Relaxed structures: BaSrTa2O6

Shear strain was applied to BaSrTa2O6 between [001] and [110]. The strain is the decrease of the right angle between them, in hundredths of a radian. Only the atoms relaxed in the strained cells.

BaSrTa2O6 (P4/mmm), relaxed in LDA (VASP):
{"group": "P4/mmm", "cell": {"a": 4.02, "c": 8.035}, "sites": [["Ba", "1c", 0.5, 0.5, 0], ["O", "1a", 0, 0, 0], ["O", "1b", 0, 0, 0.5], ["O", "4i", 0, 0.5, 0.2562], ["Sr", "1d", 0.5, 0.5, 0.5], ["Ta", "2g", 0, 0, 0.2526]]}

BaSrTa2O6 (P4/mmm), relaxed in vdW-DF2 (VASP):
{"group": "P4/mmm", "cell": {"a": 4.162, "c": 8.321}, "sites": [["Ba", "1c", 0.5, 0.5, 0], ["O", "1a", 0, 0, 0], ["O", "1b", 0, 0, 0.5], ["O", "4i", 0, 0.5, 0.2571], ["Sr", "1d", 0.5, 0.5, 0.5], ["Ta", "2g", 0, 0, 0.2539]]}

BaSrTa2O6 (P4/mmm), relaxed in r2SCAN+rVV10 (our DFT code):
{"group": "P4/mmm", "cell": {"a": 4.051, "c": 8.098}, "sites": [["Ba", "1c", 0.5, 0.5, 0], ["O", "1a", 0, 0, 0], ["O", "1b", 0, 0, 0.5], ["O", "4i", 0, 0.5, 0.2569], ["Sr", "1d", 0.5, 0.5, 0.5], ["Ta", "2g", 0, 0, 0.2531]]}

BaSrTa2O6 (P4/mmm), relaxed in HSE06 (our DFT code):
{"group": "P4/mmm", "cell": {"a": 4.053, "c": 8.103}, "sites": [["Ba", "1c", 0.5, 0.5, 0], ["O", "1a", 0, 0, 0], ["O", "1b", 0, 0, 0.5], ["O", "4i", 0, 0.5, 0.2565], ["Sr", "1d", 0.5, 0.5, 0.5], ["Ta", "2g", 0, 0, 0.2529]]}

BaSrTa2O6 (P4/mmm), relaxed in vdW-DF-cx (SIESTA):
{"group": "P4/mmm", "cell": {"a": 4.059, "c": 8.113}, "sites": [["Ba", "1c", 0.5, 0.5, 0], ["O", "1a", 0, 0, 0], ["O", "1b", 0, 0, 0.5], ["O", "4i", 0, 0.5, 0.2566], ["Sr", "1d", 0.5, 0.5, 0.5], ["Ta", "2g", 0, 0, 0.253]]}

BaSrTa2O6 (P4/mmm), +1.2% shear strain between [001] and [110], relaxed in r2SCAN (our DFT code):
{"group": "C2/m", "cell": {"a": 5.745, "b": 5.745, "c": 8.12, "beta": 90.69}, "sites": [["Ba", "2b", 0, 0.5, 0], ["O", "2a", 0, 0, 0], ["O", "2c", 0, 0, 0.5], ["O", "8j", 0.2495, 0.2502, 0.7431], ["Sr", "2d", 0, 0.5, 0.5], ["Ta", "4i", 0.0003, 0, 0.2533]]}

BaSrTa2O6 (P4/mmm), +1.2% shear strain between [001] and [110], relaxed in PBEsol (our DFT code):
{"group": "C2/m", "cell": {"a": 5.719, "b": 5.719, "c": 8.084, "beta": 90.69}, "sites": [["Ba", "2b", 0, 0.5, 0], ["O", "2a", 0, 0, 0], ["O", "2c", 0, 0, 0.5], ["O", "8j", 0.2495, 0.2502, 0.7437], ["Sr", "2d", 0, 0.5, 0.5], ["Ta", "4i", 0.0004, 0, 0.2527]]}

BaSrTa2O6 (P4/mmm), +1.2% shear strain between [001] and [110], relaxed in vdW-DF2 (VASP):
{"group": "C2/m", "cell": {"a": 5.886, "b": 5.886, "c": 8.322, "beta": 90.69}, "sites": [["Ba", "2b", 0, 0.5, 0], ["O", "2a", 0, 0, 0], ["O", "2c", 0, 0, 0.5], ["O", "8j", 0.2494, 0.2502, 0.7429], ["Sr", "2d", 0, 0.5, 0.5], ["Ta", "4i", 0.0005, 0, 0.2539]]}

BaSrTa2O6 (P4/mmm), +1.2% shear strain between [001] and [110], relaxed in r2SCAN+rVV10 (our DFT code):
{"group": "C2/m", "cell": {"a": 5.729, "b": 5.729, "c": 8.098, "beta": 90.69}, "sites": [["Ba", "2b", 0, 0.5, 0], ["O", "2a", 0, 0, 0], ["O", "2c", 0, 0, 0.5], ["O", "8j", 0.2496, 0.2502, 0.7431], ["Sr", "2d", 0, 0.5, 0.5], ["Ta", "4i", 0.0003, 0, 0.2531]]}

BaSrTa2O6 (P4/mmm), +1.2% shear strain between [001] and [110], relaxed in HSE06 (our DFT code):
{"group": "C2/m", "cell": {"a": 5.732, "b": 5.732, "c": 8.103, "beta": 90.69}, "sites": [["Ba", "2b", 0, 0.5, 0], ["O", "2a", 0, 0, 0], ["O", "2c", 0, 0, 0.5], ["O", "8j", 0.2496, 0.2502, 0.7435], ["Sr", "2d", 0, 0.5, 0.5], ["Ta", "4i", 0.0003, 0, 0.2529]]}

BaSrTa2O6 (P4/mmm), +1.2% shear strain between [001] and [110], relaxed in vdW-DF-cx (SIESTA):
{"group": "C2/m", "cell": {"a": 5.74, "b": 5.74, "c": 8.113, "beta": 90.69}, "sites": [["Ba", "2b", 0, 0.5, 0], ["O", "2a", 0, 0, 0], ["O", "2c", 0, 0, 0.5], ["O", "8j", 0.2495, 0.2502, 0.7434], ["Sr", "2d", 0, 0.5, 0.5], ["Ta", "4i", 0.0004, 0, 0.253]]}

BaSrTa2O6 (P4/mmm), +2.4% shear strain between [001] and [110], relaxed in r2SCAN (our DFT code):
{"group": "C2/m", "cell": {"a": 5.745, "b": 5.745, "c": 8.121, "beta": 91.38}, "sites": [["Ba", "2b", 0, 0.5, 0], ["O", "2a", 0, 0, 0], ["O", "2c", 0, 0, 0.5], ["O", "8j", 0.2491, 0.2504, 0.7431], ["Sr", "2d", 0, 0.5, 0.5], ["Ta", "4i", 0.0007, 0, 0.2533]]}

BaSrTa2O6 (P4/mmm), +2.4% shear strain between [001] and [110], relaxed in PBEsol (our DFT code):
{"group": "C2/m", "cell": {"a": 5.72, "b": 5.719, "c": 8.085, "beta": 91.38}, "sites": [["Ba", "2b", 0, 0.5, 0], ["O", "2a", 0, 0, 0], ["O", "2c", 0, 0, 0.5], ["O", "8j", 0.249, 0.2504, 0.7437], ["Sr", "2d", 0, 0.5, 0.5], ["Ta", "4i", 0.0007, 0, 0.2527]]}

BaSrTa2O6 (P4/mmm), +2.4% shear strain between [001] and [110], relaxed in vdW-DF2 (VASP):
{"group": "C2/m", "cell": {"a": 5.886, "b": 5.886, "c": 8.322, "beta": 91.38}, "sites": [["Ba", "2b", 0, 0.5, 0], ["O", "2a", 0, 0, 0], ["O", "2c", 0, 0, 0.5], ["O", "8j", 0.2489, 0.2504, 0.7429], ["Sr", "2d", 0, 0.5, 0.5], ["Ta", "4i", 0.0009, 0, 0.2539]]}

BaSrTa2O6 (P4/mmm), +2.4% shear strain between [001] and [110], relaxed in r2SCAN+rVV10 (our DFT code):
{"group": "C2/m", "cell": {"a": 5.729, "b": 5.729, "c": 8.099, "beta": 91.38}, "sites": [["Ba", "2b", 0, 0.5, 0], ["O", "2a", 0, 0, 0], ["O", "2c", 0, 0, 0.5], ["O", "8j", 0.2491, 0.2504, 0.7431], ["Sr", "2d", 0, 0.5, 0.5], ["Ta", "4i", 0.0007, 0, 0.2531]]}

BaSrTa2O6 (P4/mmm), +2.4% shear strain between [001] and [110], relaxed in HSE06 (our DFT code):
{"group": "C2/m", "cell": {"a": 5.733, "b": 5.732, "c": 8.104, "beta": 91.38}, "sites": [["Ba", "2b", 0, 0.5, 0], ["O", "2a", 0, 0, 0], ["O", "2c", 0, 0, 0.5], ["O", "8j", 0.2492, 0.2504, 0.7435], ["Sr", "2d", 0, 0.5, 0.5], ["Ta", "4i", 0.0006, 0, 0.2529]]}

BaSrTa2O6 (P4/mmm), +2.4% shear strain between [001] and [110], relaxed in vdW-DF-cx (SIESTA):
{"group": "C2/m", "cell": {"a": 5.741, "b": 5.74, "c": 8.113, "beta": 91.38}, "sites": [["Ba", "2b", 0, 0.5, 0], ["O", "2a", 0, 0, 0], ["O", "2c", 0, 0, 0.5], ["O", "8j", 0.249, 0.2504, 0.7435], ["Sr", "2d", 0, 0.5, 0.5], ["Ta", "4i", 0.0008, 0, 0.253]]}

BaSrTa2O6 (P4/mmm), +3.6% shear strain between [001] and [110], relaxed in r2SCAN (our DFT code):
{"group": "C2/m", "cell": {"a": 5.745, "b": 5.745, "c": 8.121, "beta": 92.06}, "sites": [["Ba", "2b", 0, 0.5, 0], ["O", "2a", 0, 0, 0], ["O", "2c", 0, 0, 0.5], ["O", "8j", 0.2486, 0.2506, 0.7431], ["Sr", "2d", 0, 0.5, 0.5], ["Ta", "4i", 0.001, 0, 0.2533]]}

BaSrTa2O6 (P4/mmm), +3.6% shear strain between [001] and [110], relaxed in PBEsol (our DFT code):
{"group": "C2/m", "cell": {"a": 5.72, "b": 5.719, "c": 8.085, "beta": 92.06}, "sites": [["Ba", "2b", 0, 0.5, 0], ["O", "2a", 0, 0, 0], ["O", "2c", 0, 0, 0.5], ["O", "8j", 0.2485, 0.2506, 0.7438], ["Sr", "2d", 0, 0.5, 0.5], ["Ta", "4i", 0.0011, 0, 0.2527]]}

BaSrTa2O6 (P4/mmm), +3.6% shear strain between [001] and [110], relaxed in LDA (VASP):
{"group": "C2/m", "cell": {"a": 5.686, "b": 5.685, "c": 8.037, "beta": 92.06}, "sites": [["Ba", "2b", 0, 0.5, 0], ["O", "2a", 0, 0, 0], ["O", "2c", 0, 0, 0.5], ["O", "8j", 0.2484, 0.2506, 0.7438], ["Sr", "2d", 0, 0.5, 0.5], ["Ta", "4i", 0.0012, 0, 0.2526]]}

BaSrTa2O6 (P4/mmm), +3.6% shear strain between [001] and [110], relaxed in vdW-DF2 (VASP):
{"group": "C2/m", "cell": {"a": 5.887, "b": 5.886, "c": 8.323, "beta": 92.06}, "sites": [["Ba", "2b", 0, 0.5, 0], ["O", "2a", 0, 0, 0], ["O", "2c", 0, 0, 0.5], ["O", "8j", 0.2483, 0.2506, 0.7429], ["Sr", "2d", 0, 0.5, 0.5], ["Ta", "4i", 0.0014, 0, 0.2539]]}

BaSrTa2O6 (P4/mmm), +3.6% shear strain between [001] and [110], relaxed in r2SCAN+rVV10 (our DFT code):
{"group": "C2/m", "cell": {"a": 5.73, "b": 5.729, "c": 8.099, "beta": 92.06}, "sites": [["Ba", "2b", 0, 0.5, 0], ["O", "2a", 0, 0, 0], ["O", "2c", 0, 0, 0.5], ["O", "8j", 0.2487, 0.2506, 0.7431], ["Sr", "2d", 0, 0.5, 0.5], ["Ta", "4i", 0.001, 0, 0.2532]]}

BaSrTa2O6 (P4/mmm), +3.6% shear strain between [001] and [110], relaxed in HSE06 (our DFT code):
{"group": "C2/m", "cell": {"a": 5.733, "b": 5.732, "c": 8.104, "beta": 92.06}, "sites": [["Ba", "2b", 0, 0.5, 0], ["O", "2a", 0, 0, 0], ["O", "2c", 0, 0, 0.5], ["O", "8j", 0.2487, 0.2506, 0.7435], ["Sr", "2d", 0, 0.5, 0.5], ["Ta", "4i", 0.0009, 0, 0.253]]}

BaSrTa2O6 (P4/mmm), +3.6% shear strain between [001] and [110], relaxed in vdW-DF-cx (SIESTA):
{"group": "C2/m", "cell": {"a": 5.741, "b": 5.74, "c": 8.114, "beta": 92.06}, "sites": [["Ba", "2b", 0, 0.5, 0], ["O", "2a", 0, 0, 0], ["O", "2c", 0, 0, 0.5], ["O", "8j", 0.2485, 0.2506, 0.7435], ["Sr", "2d", 0, 0.5, 0.5], ["Ta", "4i", 0.0012, 0, 0.253]]}
